Relaxed structures: Ta3MnRu2

Films of Ta3MnRu2 with (110) faces were cut to different thicknesses. Each has the bulk's composition, and bare surfaces. The in-plane lattice was held at the bulk's, and all atoms relaxed.

Ta3MnRu2 (P4/mmm), relaxed in r2SCAN+rVV10:
{"group": "P4/mmm", "cell": {"a": 3.05, "c": 9.724}, "sites": [["Mn", "1d", 0.5, 0.5, 0.5], ["Ru", "2h", 0.5, 0.5, 0.1815], ["Ta", "1a", 0, 0, 0], ["Ta", "2g", 0, 0, 0.3442]]}

The (110) surface of Ta3MnRu2 (P4/mmm), 4.3 Å film, relaxed in r2SCAN:
12
Lattice="9.7566 0 0 0 4.3237 0 0 0 15.148" pbc="T T F"
Ta 0 2.162 6.491
Ta 3.357 2.162 6.524
Ta 6.4 2.162 6.524
Ru 1.611 0 6.622
Ru 8.146 0 6.622
Mn 4.878 0 6.693
Ru 1.611 2.162 8.526
Mn 4.878 2.162 8.455
Ru 8.146 2.162 8.526
Ta 3.357 0 8.624
Ta 6.4 0 8.624
Ta 0 0 8.657

The (110) surface of Ta3MnRu2 (P4/mmm), 4.3 Å film, relaxed in PBEsol:
12
Lattice="9.7209 0 0 0 4.2962 0 0 0 15.148" pbc="T T F"
Ta 0 2.148 6.492
Ta 3.343 2.148 6.531
Ta 6.378 2.148 6.531
Ru 1.604 0 6.627
Ru 8.117 0 6.627
Mn 4.86 0 6.698
Ru 1.604 2.148 8.521
Mn 4.86 2.148 8.45
Ru 8.117 2.148 8.521
Ta 3.343 0 8.617
Ta 6.378 0 8.617
Ta 0 0 8.656

The (110) surface of Ta3MnRu2 (P4/mmm), 4.3 Å film, relaxed in r2SCAN+rVV10:
12
Lattice="9.7226 0 0 0 4.3136 0 0 0 15.148" pbc="T T F"
Ta 0 2.157 6.488
Ta 3.342 2.157 6.521
Ta 6.38 2.157 6.521
Ru 1.607 0 6.622
Ru 8.116 0 6.622
Mn 4.861 0 6.693
Ru 1.607 2.157 8.526
Mn 4.861 2.157 8.455
Ru 8.116 2.157 8.526
Ta 3.342 0 8.627
Ta 6.38 0 8.627
Ta 0 0 8.66

The (110) surface of Ta3MnRu2 (P4/mmm), 6.4 Å film, relaxed in r2SCAN:
18
Lattice="9.7566 0 0 0 4.3237 0 0 0 17.296" pbc="T T F"
Ta 0 2.162 6.367
Ta 3.36 2.162 6.447
Ta 6.397 2.162 6.447
Ru 1.616 0 6.607
Ru 8.141 0 6.607
Mn 4.878 0 6.675
Ta 0 0 8.648
Ta 3.334 0 8.648
Ta 6.423 0 8.648
Ru 1.606 2.162 8.648
Mn 4.878 2.162 8.648
Ru 8.15 2.162 8.648
Mn 4.878 0 10.621
Ru 1.616 0 10.689
Ru 8.141 0 10.689
Ta 3.36 2.162 10.849
Ta 6.397 2.162 10.849
Ta 0 2.162 10.929

The (110) surface of Ta3MnRu2 (P4/mmm), 6.4 Å film, relaxed in PBEsol:
18
Lattice="9.7209 0 0 0 4.2962 0 0 0 17.296" pbc="T T F"
Ta 0 2.148 6.393
Ta 3.357 2.148 6.474
Ta 6.364 2.148 6.474
Ru 1.609 0 6.615
Ru 8.112 0 6.615
Mn 4.86 0 6.681
Ta 0 0 8.648
Ta 3.323 0 8.648
Ta 6.398 0 8.648
Ru 1.598 2.148 8.648
Mn 4.86 2.148 8.648
Ru 8.123 2.148 8.648
Mn 4.86 0 10.615
Ru 1.609 0 10.681
Ru 8.112 0 10.681
Ta 3.357 2.148 10.822
Ta 6.364 2.148 10.822
Ta 0 2.148 10.903

The (110) surface of Ta3MnRu2 (P4/mmm), 6.4 Å film, relaxed in r2SCAN+rVV10:
18
Lattice="9.7226 0 0 0 4.3136 0 0 0 17.296" pbc="T T F"
Ta 0 2.157 6.367
Ta 3.346 2.157 6.447
Ta 6.377 2.157 6.447
Ru 1.611 0 6.609
Ru 8.111 0 6.609
Mn 4.861 0 6.676
Ta 0 0 8.648
Ta 3.322 0 8.648
Ta 6.4 0 8.648
Ru 1.602 2.157 8.648
Mn 4.861 2.157 8.648
Ru 8.121 2.157 8.648
Mn 4.861 0 10.62
Ru 1.611 0 10.687
Ru 8.111 0 10.687
Ta 3.346 2.157 10.849
Ta 6.377 2.157 10.849
Ta 0 2.157 10.929

The (110) surface of Ta3MnRu2 (P4/mmm), 8.6 Å film, relaxed in r2SCAN:
24
Lattice="9.7566 0 0 0 4.3237 0 0 0 19.444" pbc="T T F"
Ta 0 2.162 6.315
Ta 3.361 2.162 6.422
Ta 6.396 2.162 6.422
Ru 1.605 0 6.593
Ru 8.152 0 6.593
Mn 4.878 0 6.677
Ta 0 0 8.564
Ta 3.336 0 8.592
Ta 6.42 0 8.592
Ru 1.616 2.162 8.63
Mn 4.878 2.162 8.626
Ru 8.141 2.162 8.63
Ru 1.616 0 10.814
Mn 4.878 0 10.818
Ru 8.141 0 10.814
Ta 0 2.162 10.88
Ta 3.336 2.162 10.852
Ta 6.42 2.162 10.852
Mn 4.878 2.162 12.767
Ru 1.605 2.162 12.851
Ru 8.152 2.162 12.851
Ta 3.361 0 13.022
Ta 6.396 0 13.022
Ta 0 0 13.129

The (110) surface of Ta3MnRu2 (P4/mmm), 8.6 Å film, relaxed in PBEsol:
24
Lattice="9.7209 0 0 0 4.2962 0 0 0 19.444" pbc="T T F"
Ta 0 2.148 6.353
Ta 3.353 2.148 6.463
Ta 6.368 2.148 6.463
Ru 1.601 0 6.603
Ru 8.12 0 6.603
Mn 4.86 0 6.677
Ta 0 0 8.58
Ta 3.328 0 8.607
Ta 6.392 0 8.607
Ru 1.613 2.148 8.637
Mn 4.86 2.148 8.63
Ru 8.108 2.148 8.637
Ru 1.613 0 10.807
Mn 4.86 0 10.814
Ru 8.108 0 10.807
Ta 3.328 2.148 10.837
Ta 6.392 2.148 10.837
Ta 0 2.148 10.864
Ru 1.601 2.148 12.841
Mn 4.86 2.148 12.767
Ru 8.12 2.148 12.841
Ta 3.353 0 12.981
Ta 6.368 0 12.981
Ta 0 0 13.091

The (110) surface of Ta3MnRu2 (P4/mmm), 8.6 Å film, relaxed in r2SCAN+rVV10:
24
Lattice="9.7226 0 0 0 4.3136 0 0 0 19.444" pbc="T T F"
Ta 0 2.157 6.317
Ta 3.347 2.157 6.424
Ta 6.376 2.157 6.424
Ru 1.602 0 6.598
Ru 8.121 0 6.598
Mn 4.861 0 6.681
Ta 0 0 8.569
Ta 3.325 0 8.597
Ta 6.398 0 8.597
Ru 1.611 2.157 8.633
Mn 4.861 2.157 8.629
Ru 8.111 2.157 8.633
Ru 1.611 0 10.811
Mn 4.861 0 10.816
Ru 8.111 0 10.811
Ta 3.325 2.157 10.847
Ta 6.398 2.157 10.847
Ta 0 2.157 10.876
Ru 1.602 2.157 12.846
Mn 4.861 2.157 12.763
Ru 8.121 2.157 12.846
Ta 3.347 0 13.02
Ta 6.376 0 13.02
Ta 0 0 13.128
